Relaxed structures: Ta2IrAl3

One point defect at a time was put into Ta2IrAl3: Ir-on-Al antisite; Ir-on-Ta antisite; Ir vacancy. The perfect cell has 36 atoms. Its lattice was held, and the atoms relaxed.

A neutral Ir-on-Al antisite in Ta2IrAl3 (P63/mmc), 36-atom cell, relaxed in r2SCAN:
{"group": "C2", "cell": {"a": 15.391, "b": 8.886, "c": 9.527, "beta": 122.58}, "sites": [["Al", "2a", 0, 0.9126, 0], ["Al", "4c", 0.0814, 0.9979, 0.4999], ["Al", "4c", 0.0822, 0.6673, 0.0005], ["Al", "4c", 0.084, 0.5045, 0.4998], ["Al", "4c", 0.0847, 0.1676, 0.0005], ["Al", "4c", 0.1652, 0.2541, 0.4983], ["Al", "4c", 0.1692, 0.4119, 0.0064], ["Al", "4c", 0.2484, 0.1672, 0.999], ["Al", "4c", 0.2486, 0.4988, 0.5006], ["Ir", "2b", 0, 0.7628, 0.5], ["Ir", "4c", 0.0829, 0.0811, 0.2496], ["Ir", "4c", 0.0859, 0.5769, 0.7571], ["Ir", "4c", 0.2496, 0.083, 0.7486], ["Ta", "4c", 0.0588, 0.4169, 0.1808], ["Ta", "4c", 0.0598, 0.2517, 0.6787], ["Ta", "4c", 0.105, 0.916, 0.8168], ["Ta", "4c", 0.1061, 0.7501, 0.3209], ["Ta", "4c", 0.2246, 0.7504, 0.6791], ["Ta", "4c", 0.2282, 0.9166, 0.182]]}

A neutral Ir-on-Al antisite in Ta2IrAl3 (P63/mmc), 36-atom cell, relaxed in PBEsol:
{"group": "C2", "cell": {"a": 15.347, "b": 8.861, "c": 9.499, "beta": 122.58}, "sites": [["Al", "2b", 0, 0.7459, 0.5], ["Al", "4c", 0.0813, 0.831, 0], ["Al", "4c", 0.0822, 0.5009, 0.501], ["Al", "4c", 0.0843, 0.3374, 0.0001], ["Al", "4c", 0.085, 0.0011, 0.5008], ["Al", "4c", 0.1655, 0.0876, 0.9984], ["Al", "4c", 0.1692, 0.245, 0.5063], ["Al", "4c", 0.2483, 0.0005, 0.4989], ["Al", "4c", 0.2486, 0.3321, 0.0008], ["Ir", "2a", 0, 0.5953, 0], ["Ir", "4c", 0.0828, 0.915, 0.7496], ["Ir", "4c", 0.0854, 0.4103, 0.2567], ["Ir", "4c", 0.2496, 0.9165, 0.2484], ["Ta", "4c", 0.0587, 0.2503, 0.6804], ["Ta", "4c", 0.0597, 0.0849, 0.1783], ["Ta", "4c", 0.1052, 0.7493, 0.3174], ["Ta", "4c", 0.1056, 0.5836, 0.8211], ["Ta", "4c", 0.2241, 0.5837, 0.179], ["Ta", "4c", 0.228, 0.75, 0.6817]]}

A neutral Ir-on-Ta antisite in Ta2IrAl3 (P63/mmc), 36-atom cell, relaxed in r2SCAN:
{"group": "R3", "cell": {"a": 8.886, "c": 24.084}, "sites": [["Al", "9b", 0.0002, 0.8358, 0.4178], ["Al", "9b", 0.0011, 0.8368, 0.7502], ["Al", "9b", 0.0032, 0.4979, 0.5841], ["Al", "9b", 0.1641, 0.3335, 0.5837], ["Al", "9b", 0.1643, 0.163, 0.0828], ["Al", "9b", 0.1652, 0.337, 0.2501], ["Ir", "3a", 0, 0, 0.3034], ["Ir", "9b", 0.0018, 0.6715, 0.3337], ["Ir", "9b", 0.0037, 0.669, 0.8342], ["Ta", "3a", 0, 0, 0.1906], ["Ta", "3a", 0, 0, 0.5233], ["Ta", "3a", 0, 0, 0.6422], ["Ta", "3a", 0, 0, 0.8571], ["Ta", "3a", 0, 0, 0.9756], ["Ta", "9b", 0.0007, 0.3357, 0.8099], ["Ta", "9b", 0.0048, 0.3381, 0.0226]]}

A neutral Ir-on-Ta antisite in Ta2IrAl3 (P63/mmc), 36-atom cell, relaxed in PBEsol:
{"group": "R3", "cell": {"a": 8.861, "c": 24.012}, "sites": [["Al", "9b", 0.0002, 0.4972, 0.083], ["Al", "9b", 0.0014, 0.8373, 0.2506], ["Al", "9b", 0.0034, 0.4982, 0.4166], ["Al", "9b", 0.164, 0.163, 0.5831], ["Al", "9b", 0.1641, 0.1638, 0.9155], ["Al", "9b", 0.1642, 0.3363, 0.0826], ["Ir", "3a", 0, 0, 0.0291], ["Ir", "9b", 0.0013, 0.6644, 0.8325], ["Ir", "9b", 0.0043, 0.6684, 0.6663], ["Ta", "3a", 0, 0, 0.1427], ["Ta", "3a", 0, 0, 0.3579], ["Ta", "3a", 0, 0, 0.4763], ["Ta", "3a", 0, 0, 0.6912], ["Ta", "3a", 0, 0, 0.81], ["Ta", "9b", 0.0024, 0.3342, 0.8569], ["Ta", "9b", 0.0051, 0.3384, 0.644]]}

A neutral Ir vacancy in Ta2IrAl3 (P63/mmc), 36-atom cell, relaxed in r2SCAN:
{"group": "R-3", "cell": {"a": 8.886, "c": 24.084}, "sites": [["Al", "18f", 0.0004, 0.8313, 0.9227], ["Al", "18f", 0.0013, 0.831, 0.5834], ["Al", "18f", 0.0019, 0.1695, 0.7515], ["Ir", "3b", 0, 0, 0.5], ["Ir", "6c", 0, 0, 0.1629], ["Ir", "6c", 0, 0, 0.3326], ["Ta", "18f", 0.0009, 0.3389, 0.9764], ["Ta", "18f", 0.0013, 0.6715, 0.143]]}

A neutral Ir vacancy in Ta2IrAl3 (P63/mmc), 36-atom cell, relaxed in PBEsol:
{"group": "R-3", "cell": {"a": 8.861, "c": 24.012}, "sites": [["Al", "18f", 0.0004, 0.1687, 0.9237], ["Al", "18f", 0.002, 0.1709, 0.5834], ["Al", "18f", 0.0024, 0.8324, 0.7518], ["Ir", "3b", 0, 0, 0.5], ["Ir", "6c", 0, 0, 0.1625], ["Ir", "6c", 0, 0, 0.3325], ["Ta", "18f", 0.001, 0.6605, 0.9762], ["Ta", "18f", 0.0012, 0.3297, 0.1429]]}
